Relaxed structures: NbSn5

In NbSn5, one Nb atom in 4 was replaced by Ti, V or Ta. All runs used one cell of 24 atoms, in which the atoms and the lattice relaxed.

NbSn5 (Pmma), relaxed in r2SCAN:
{"group": "Pmma", "cell": {"a": 9.883, "b": 4.091, "c": 7.378}, "sites": [["Nb", "2f", 0.25, 0.5, 0.1849], ["Sn", "2b", 0, 0.5, 0], ["Sn", "2e", 0.25, 0, 0.8711], ["Sn", "2f", 0.25, 0.5, 0.563], ["Sn", "4i", 0.062, 0, 0.3212]]}

NbSn5 (Pmma), relaxed in PBEsol:
{"group": "Pmma", "cell": {"a": 9.733, "b": 4.003, "c": 7.43}, "sites": [["Nb", "2e", 0.25, 0, 0.1865], ["Sn", "2a", 0, 0, 0], ["Sn", "2e", 0.25, 0, 0.5649], ["Sn", "2f", 0.25, 0.5, 0.8793], ["Sn", "4j", 0.0586, 0.5, 0.3211]]}

NbSn5 (Pmma), relaxed in HSE06:
{"group": "Pmma", "cell": {"a": 9.821, "b": 4.057, "c": 7.375}, "sites": [["Nb", "2f", 0.25, 0.5, 0.187], ["Sn", "2b", 0, 0.5, 0], ["Sn", "2e", 0.25, 0, 0.8754], ["Sn", "2f", 0.25, 0.5, 0.5651], ["Sn", "4i", 0.0617, 0, 0.322]]}

NbSn5 (Pmma), relaxed in HISS:
{"group": "Pmma", "cell": {"a": 9.827, "b": 4.05, "c": 7.304}, "sites": [["Nb", "2e", 0.25, 0, 0.1869], ["Sn", "2a", 0, 0, 0], ["Sn", "2e", 0.25, 0, 0.5657], ["Sn", "2f", 0.25, 0.5, 0.8738], ["Sn", "4j", 0.0626, 0.5, 0.3226]]}

Ti substituting for Nb in NbSn5 (Pmma), 1 in 4, relaxed in r2SCAN:
24
Lattice="0 8.1996 0 0 -4.0998 -7.364 -9.8605 0 0" pbc="T T T"
Sn -4.921 0 -7.353
Sn -0.009 0 -7.353
Sn -9.83 4.1 -7.36
Sn -4.961 4.1 -7.36
Sn -2.465 -2.056 -6.42
Sn -2.465 2.056 -6.42
Nb -7.395 0 -6.004
Ti -7.395 4.1 -6.004
Sn -9.231 -2.065 -4.996
Sn -5.56 -2.065 -4.996
Sn -9.231 2.065 -4.996
Sn -5.56 2.065 -4.996
Sn -2.465 0 -4.151
Sn -2.465 4.1 -4.149
Sn -7.395 4.1 -3.252
Sn -7.395 0 -3.218
Sn -4.315 2.043 -2.363
Sn -0.615 2.043 -2.363
Sn -4.315 6.157 -2.363
Sn -0.615 6.157 -2.363
Nb -2.465 0 -1.355
Nb -2.465 4.1 -1.367
Sn -7.395 2.072 -0.947
Sn -7.395 6.127 -0.947

Ti substituting for Nb in NbSn5 (Pmma), 1 in 4, relaxed in PBEsol:
24
Lattice="0 8.0256 0 0 -4.0128 -7.3958 -9.7369 0 0" pbc="T T T"
Sn -4.861 0 -7.385
Sn -0.008 0 -7.385
Sn -9.707 4.013 -7.391
Sn -4.899 4.013 -7.391
Sn -2.434 -2.015 -6.503
Sn -2.434 2.015 -6.503
Nb -7.303 0 -6.022
Ti -7.303 4.013 -6.022
Sn -9.146 -2.022 -5.022
Sn -5.46 -2.022 -5.022
Sn -9.146 2.022 -5.022
Sn -5.46 2.022 -5.022
Sn -2.434 0 -4.183
Sn -2.434 4.013 -4.179
Sn -7.303 0 -3.218
Sn -7.303 4.013 -3.244
Sn -4.292 1.998 -2.372
Sn -0.577 1.998 -2.372
Sn -4.292 6.028 -2.372
Sn -0.577 6.028 -2.372
Nb -2.434 0 -1.368
Nb -2.434 4.013 -1.381
Sn -7.303 2.023 -0.896
Sn -7.303 6.003 -0.896

Ti substituting for Nb in NbSn5 (Pmma), 1 in 4, relaxed in HSE06:
24
Lattice="0 8.1389 0 0 -4.0694 -7.3563 -9.7995 0 0" pbc="T T T"
Sn -9.769 4.069 -7.352
Sn -4.93 4.069 -7.352
Sn -4.889 0 -7.345
Sn -0.011 0 -7.345
Sn -2.45 -2.043 -6.445
Sn -2.45 2.043 -6.445
Nb -7.35 0 -5.986
Ti -7.35 4.069 -5.982
Sn -9.176 -2.049 -4.984
Sn -5.523 -2.049 -4.984
Sn -9.176 2.049 -4.984
Sn -5.523 2.049 -4.984
Sn -2.45 0 -4.166
Sn -2.45 4.069 -4.16
Sn -7.35 0 -3.198
Sn -7.35 4.069 -3.227
Sn -4.293 2.027 -2.367
Sn -0.607 2.027 -2.367
Sn -4.293 6.112 -2.367
Sn -0.607 6.112 -2.367
Nb -2.45 0 -1.369
Nb -2.45 4.069 -1.38
Sn -7.35 2.059 -0.915
Sn -7.35 6.08 -0.915

Ti substituting for Nb in NbSn5 (Pmma), 1 in 4, relaxed in HISS:
24
Lattice="0 8.1104 0 0 -4.0552 -7.2925 -9.8065 0 0" pbc="T T T"
Sn -4.893 0 -7.281
Sn -0.01 0 -7.281
Sn -9.775 4.055 -7.287
Sn -4.935 4.055 -7.287
Sn -2.452 -2.034 -6.378
Sn -2.452 2.034 -6.378
Nb -7.355 0 -5.931
Ti -7.355 4.055 -5.926
Sn -9.175 -2.042 -4.936
Sn -5.535 -2.042 -4.936
Sn -9.175 2.042 -4.936
Sn -5.535 2.042 -4.936
Sn -2.452 0 -4.131
Sn -2.452 4.055 -4.126
Sn -7.355 0 -3.17
Sn -7.355 4.055 -3.202
Sn -4.289 2.02 -2.351
Sn -0.615 2.02 -2.351
Sn -4.289 6.09 -2.351
Sn -0.615 6.09 -2.351
Nb -2.452 0 -1.361
Nb -2.452 4.055 -1.37
Sn -7.355 2.052 -0.918
Sn -7.355 6.058 -0.918

V substituting for Nb in NbSn5 (Pmma), 1 in 4, relaxed in r2SCAN:
24
Lattice="0 8.2167 0 0 -4.1084 -7.3522 -9.7836 0 0" pbc="T T T"
Sn -4.882 0 -7.333
Sn -0.01 0 -7.333
Sn -9.724 4.108 -7.332
Sn -4.952 4.108 -7.332
Sn -2.446 -2.068 -6.403
Sn -2.446 2.068 -6.403
Nb -7.338 0 -5.991
V -7.338 4.108 -5.977
Sn -9.135 -2.094 -5.006
Sn -5.54 -2.094 -5.006
Sn -9.135 2.094 -5.006
Sn -5.54 2.094 -5.006
Sn -2.446 0 -4.149
Sn -2.446 4.108 -4.148
Sn -7.338 4.108 -3.275
Sn -7.338 0 -3.2
Sn -4.291 2.054 -2.369
Sn -0.601 2.054 -2.369
Sn -4.291 6.162 -2.369
Sn -0.601 6.162 -2.369
Nb -2.446 0 -1.354
Nb -2.446 4.108 -1.363
Sn -7.338 2.047 -0.918
Sn -7.338 6.17 -0.918

V substituting for Nb in NbSn5 (Pmma), 1 in 4, relaxed in PBEsol:
24
Lattice="0 8.0351 0 0 -4.0176 -7.3991 -9.6493 0 0" pbc="T T T"
Sn -4.814 0 -7.376
Sn -0.011 0 -7.376
Sn -9.594 4.018 -7.383
Sn -4.879 4.018 -7.383
Sn -2.412 -2.023 -6.501
Sn -2.412 2.023 -6.501
Nb -7.237 0 -6.015
V -7.237 4.018 -6.015
Sn -9.037 -2.052 -5.037
Sn -5.437 -2.052 -5.037
Sn -9.037 2.052 -5.037
Sn -5.437 2.052 -5.037
Sn -2.412 0 -4.191
Sn -2.412 4.018 -4.187
Sn -7.237 4.018 -3.275
Sn -7.237 0 -3.207
Sn -4.263 2.01 -2.384
Sn -0.561 2.01 -2.384
Sn -4.263 6.025 -2.384
Sn -0.561 6.025 -2.384
Nb -2.412 0 -1.375
Nb -2.412 4.018 -1.383
Sn -7.237 2.001 -0.87
Sn -7.237 6.034 -0.87

V substituting for Nb in NbSn5 (Pmma), 1 in 4, relaxed in HSE06:
24
Lattice="0 8.1572 0 0 -4.0786 -7.3411 -9.7215 0 0" pbc="T T T"
Sn -4.85 0 -7.319
Sn -0.011 0 -7.319
Sn -9.663 4.079 -7.327
Sn -4.919 4.079 -7.327
Sn -2.43 -2.057 -6.427
Sn -2.43 2.057 -6.427
Nb -7.291 0 -5.963
V -7.291 4.079 -5.94
Sn -9.078 -2.082 -4.994
Sn -5.504 -2.082 -4.994
Sn -9.078 2.082 -4.994
Sn -5.504 2.082 -4.994
Sn -2.43 0 -4.166
Sn -2.43 4.079 -4.159
Sn -7.291 0 -3.172
Sn -7.291 4.079 -3.247
Sn -4.266 2.041 -2.374
Sn -0.595 2.041 -2.374
Sn -4.266 6.116 -2.374
Sn -0.595 6.116 -2.374
Nb -2.43 0 -1.374
Nb -2.43 4.079 -1.377
Sn -7.291 2.034 -0.88
Sn -7.291 6.124 -0.88

V substituting for Nb in NbSn5 (Pmma), 1 in 4, relaxed in HISS:
24
Lattice="0 8.1288 0 0 -4.0644 -7.2676 -9.7373 0 0" pbc="T T T"
Sn -4.861 0 -7.25
Sn -0.007 0 -7.25
Sn -9.679 4.064 -7.256
Sn -4.927 4.064 -7.256
Sn -2.434 -2.054 -6.353
Sn -2.434 2.054 -6.353
Nb -7.303 0 -5.905
V -7.303 4.064 -5.863
Sn -9.086 -2.078 -4.941
Sn -5.52 -2.078 -4.941
Sn -9.086 2.078 -4.941
Sn -5.52 2.078 -4.941
Sn -2.434 0 -4.131
Sn -2.434 4.064 -4.12
Sn -7.303 4.064 -3.217
Sn -7.303 0 -3.133
Sn -4.265 2.033 -2.355
Sn -0.603 2.033 -2.355
Sn -4.265 6.096 -2.355
Sn -0.603 6.096 -2.355
Nb -2.434 0 -1.362
Nb -2.434 4.064 -1.36
Sn -7.303 2.026 -0.876
Sn -7.303 6.103 -0.876

Ta substituting for Nb in NbSn5 (Pmma), 1 in 4, relaxed in r2SCAN:
24
Lattice="0 8.1969 0 0 -4.0985 -7.3846 -9.8592 0 0" pbc="T T T"
Sn -4.93 4.098 -7.383
Sn 0 4.098 -7.383
Sn -2.465 -2.047 -6.432
Sn -2.465 2.047 -6.432
Nb -7.394 0 -6.023
Ta -7.394 4.098 -6.017
Sn -9.241 -2.05 -5.013
Sn -5.548 -2.05 -5.013
Sn -9.241 2.05 -5.013
Sn -5.548 2.05 -5.013
Sn -2.465 0 -4.158
Sn -2.465 4.098 -4.159
Sn -7.394 0 -3.229
Sn -7.394 4.098 -3.228
Sn -4.318 2.048 -2.374
Sn -0.611 2.048 -2.374
Sn -4.318 6.149 -2.374
Sn -0.611 6.149 -2.374
Nb -2.465 0 -1.367
Nb -2.465 4.098 -1.369
Sn -7.394 2.045 -0.942
Sn -7.394 6.152 -0.942
Sn -4.929 4.098 -0.001
Sn 0 4.098 -0.001

Ta substituting for Nb in NbSn5 (Pmma), 1 in 4, relaxed in PBEsol:
24
Lattice="0 8.0169 0 0 -4.0085 -7.4326 -9.7223 0 0" pbc="T T T"
Sn -4.86 -4.008 -7.431
Sn -0.001 -4.008 -7.431
Sn -2.431 -2.004 -6.535
Sn -2.431 2.004 -6.535
Nb -7.292 0 -6.05
Ta -7.292 4.008 -6.044
Sn -9.146 -2.003 -5.045
Sn -5.437 -2.003 -5.045
Sn -9.146 2.003 -5.045
Sn -5.437 2.003 -5.045
Sn -2.431 0 -4.2
Sn -2.431 4.008 -4.198
Sn -7.292 0 -3.235
Sn -7.292 4.008 -3.235
Sn -4.29 2.003 -2.388
Sn -0.571 2.003 -2.388
Sn -4.29 6.014 -2.388
Sn -0.571 6.014 -2.388
Nb -2.431 0 -1.388
Nb -2.431 4.008 -1.388
Sn -7.292 2.003 -0.893
Sn -7.292 6.014 -0.893
Sn -4.861 4.008 0
Sn -0.001 4.008 0

Ta substituting for Nb in NbSn5 (Pmma), 1 in 4, relaxed in HSE06:
24
Lattice="0 8.1314 0 0 -4.0657 -7.3818 -9.8053 0 0" pbc="T T T"
Sn -4.902 0 -7.38
Sn -0.001 0 -7.38
Sn -2.451 -2.033 -6.461
Sn -2.451 2.033 -6.461
Nb -7.354 0 -6.007
Ta -7.354 4.066 -6.002
Sn -9.196 -2.031 -5.004
Sn -5.512 -2.031 -5.004
Sn -9.196 2.031 -5.004
Sn -5.512 2.031 -5.004
Sn -2.451 0 -4.172
Sn -2.451 4.066 -4.173
Sn -7.354 0 -3.212
Sn -7.354 4.066 -3.21
Sn -4.295 2.032 -2.379
Sn -0.608 2.032 -2.379
Sn -4.295 6.099 -2.379
Sn -0.608 6.099 -2.379
Nb -2.451 0 -1.38
Nb -2.451 4.066 -1.38
Sn -7.354 2.033 -0.916
Sn -7.354 6.098 -0.916
Sn -4.903 0 -0.001
Sn 0 0 -0.001

Ta substituting for Nb in NbSn5 (Pmma), 1 in 4, relaxed in HISS:
24
Lattice="0 8.1276 0 0 -4.0638 -7.3065 -9.8069 0 0" pbc="T T T"
Sn -4.903 -4.064 -7.306
Sn -0.001 -4.064 -7.306
Sn -2.452 -2.03 -6.384
Sn -2.452 2.03 -6.384
Nb -7.355 0 -5.942
Ta -7.355 4.064 -5.94
Sn -9.188 -2.03 -4.948
Sn -5.523 -2.03 -4.948
Sn -9.188 2.03 -4.948
Sn -5.523 2.03 -4.948
Sn -2.452 0 -4.135
Sn -2.452 4.064 -4.137
Sn -7.355 0 -3.172
Sn -7.355 4.064 -3.171
Sn -4.287 2.031 -2.359
Sn -0.617 2.031 -2.359
Sn -4.287 6.096 -2.359
Sn -0.617 6.096 -2.359
Nb -2.452 0 -1.368
Nb -2.452 4.064 -1.37
Sn -7.355 2.032 -0.917
Sn -7.355 6.096 -0.917
Sn -4.903 4.064 0
Sn 0 4.064 0
